Relaxed structures: Rh2Al2Si

In Rh2Al2Si, a fraction x of the Si atoms was replaced by Ge. Every composition used one cell of 15 atoms with 3 of these sites, and the atoms and the lattice relaxed.

Rh2Al2Si (P-3m1), relaxed in HISS:
{"group": "P-3m1", "cell": {"a": 4.031, "c": 5.152}, "sites": [["Al", "2d", "1/3", "2/3", 0.3605], ["Rh", "2d", "1/3", "2/3", 0.8514], ["Si", "1a", 0, 0, 0]]}

Rh6Al6Si2Ge (R-3), relaxed in PBEsol:
{"group": "R-3", "cell": {"a": 7.061, "c": 15.497}, "sites": [["Al", "18f", 0.0009, 0.3359, 0.8792], ["Ge", "3a", 0, 0, 0], ["Rh", "18f", 0.0003, 0.3369, 0.0498], ["Si", "6c", 0, 0, 0.3333]]}

Rh6Al6Si2Ge (R-3), relaxed in HISS:
{"group": "R-3", "cell": {"a": 7.031, "c": 15.433}, "sites": [["Al", "18f", 0.0011, 0.3363, 0.8797], ["Ge", "3a", 0, 0, 0], ["Rh", "18f", 0.0003, 0.3368, 0.0498], ["Si", "6c", 0, 0, 0.3332]]}

Rh6Al6Si2Ge (R-3), relaxed in HSE06:
{"group": "R-3", "cell": {"a": 7.053, "c": 15.492}, "sites": [["Al", "18f", 0.001, 0.3361, 0.8795], ["Ge", "3a", 0, 0, 0], ["Rh", "18f", 0.0003, 0.3371, 0.05], ["Si", "6c", 0, 0, 0.3332]]}

Rh6Al6SiGe2 (R-3), relaxed in PBEsol:
{"group": "R-3", "cell": {"a": 7.107, "c": 15.483}, "sites": [["Al", "18f", 0.001, 0.6697, 0.6209], ["Ge", "6c", 0, 0, 0.1668], ["Rh", "18f", 0.0003, 0.6707, 0.4499], ["Si", "3b", 0, 0, 0.5]]}

Rh6Al6SiGe2 (R-3), relaxed in HISS:
{"group": "R-3", "cell": {"a": 7.076, "c": 15.422}, "sites": [["Al", "18f", 0.0011, 0.6702, 0.6204], ["Ge", "6c", 0, 0, 0.1668], ["Rh", "18f", 0.0003, 0.6707, 0.4498], ["Si", "3b", 0, 0, 0.5]]}

Rh6Al6SiGe2 (R-3), relaxed in HSE06:
{"group": "R-3", "cell": {"a": 7.1, "c": 15.476}, "sites": [["Al", "18f", 0.0011, 0.67, 0.6206], ["Ge", "6c", 0, 0, 0.1667], ["Rh", "18f", 0.0003, 0.6709, 0.4497], ["Si", "3b", 0, 0, 0.5]]}

Rh2Al2Ge (P-3m1), relaxed in r2SCAN:
{"group": "P-3m1", "cell": {"a": 4.139, "c": 5.166}, "sites": [["Al", "2d", "1/3", "2/3", 0.6375], ["Ge", "1a", 0, 0, 0], ["Rh", "2d", "1/3", "2/3", 0.1528]]}

Rh2Al2Ge (P-3m1), relaxed in PBEsol:
{"group": "P-3m1", "cell": {"a": 4.129, "c": 5.157}, "sites": [["Al", "2d", "1/3", "2/3", 0.6373], ["Ge", "1a", 0, 0, 0], ["Rh", "2d", "1/3", "2/3", 0.1514]]}

Rh2Al2Ge (P-3m1), relaxed in HISS:
{"group": "P-3m1", "cell": {"a": 4.11, "c": 5.138}, "sites": [["Al", "2d", "1/3", "2/3", 0.3615], ["Ge", "1a", 0, 0, 0], ["Rh", "2d", "1/3", "2/3", 0.8483]]}

Rh2Al2Ge (P-3m1), relaxed in HSE06:
{"group": "P-3m1", "cell": {"a": 4.125, "c": 5.155}, "sites": [["Al", "2d", "1/3", "2/3", 0.638], ["Ge", "1a", 0, 0, 0], ["Rh", "2d", "1/3", "2/3", 0.1521]]}
